Crystal record: Sn4GeCSi10 (Cm)

Sn4GeCSi10 was derived from Sn2GeSi5 (Cm; itself made from GeSi7 by substitution) by replacing 50% of the Ge by C in an ordered pattern.

PBEsol: plane-wave DFT (VASP), gave the structure
SevenNet-0: machine-learned potential, relaxed for itself

Computing times, on virtual CPUs of a shared server
Method | k-points | One run
PBEsol (VASP) | 5×5×5 | 3.7 min on 8 CPUs
r2SCAN (VASP) | 5×5×5 | 7.1 min on 6 CPUs
SevenNet-0 | n/a | under 1 s on 1 CPU
One run is the wall time to compute the 16-atom cell from scratch, at fixed geometry with those k-points, plus any analysis of its bands, orbitals and charges, which differs between methods.

The density of states is a broadened average over interpolated bands, and can be 20% or more from the value at the Fermi level itself. The formation energy's elemental references include diamond-cubic C.

The crystal is monoclinic (Cm). Its primitive cell in POSCAR format:
Sn4GeCSi10
1.0
7.8824 0 0.0564
3.9011 -3.9717 -5.5365
3.9011 3.9717 -5.5365
Si C Ge Sn
10 1 1 4
Direct
0.5086 0.4784 0.0068
0.005 0.9802 0.5091
0.5086 0.0068 0.4784
0.005 0.5091 0.9802
0.8802 0.9118 0.323
0.366 0.3877 0.8744
0.9048 0.8843 0.8843
0.3849 0.3685 0.3685
0.8802 0.323 0.9118
0.366 0.8744 0.3877
0.9791 0.0076 0.0076
0.4853 0.5056 0.5056
0.3376 0.8769 0.8769
0.8791 0.3675 0.3675
0.5125 0.0004 0.0004
0.9973 0.5178 0.5178

Property | PBEsol | SevenNet-0
Formation energy (eV/atom) | 0.264 | 0.217
Volume per atom (Å³) | 21.78 | 22.14
Bulk modulus (GPa) | n/a | 63
Density of states within 0.4 eV of E_F (states/eV per atom) | 0.21 | n/a

It has no band gap in PBEsol, and the states at the Fermi level are mainly Sn p and Si p. The tight-binding model GFN1-xTB has no result, as it failed a test of convergence.

At 0 K, SevenNet-0 finds no imaginary vibration at the zone centre. In PBEsol it is unstable against its elements.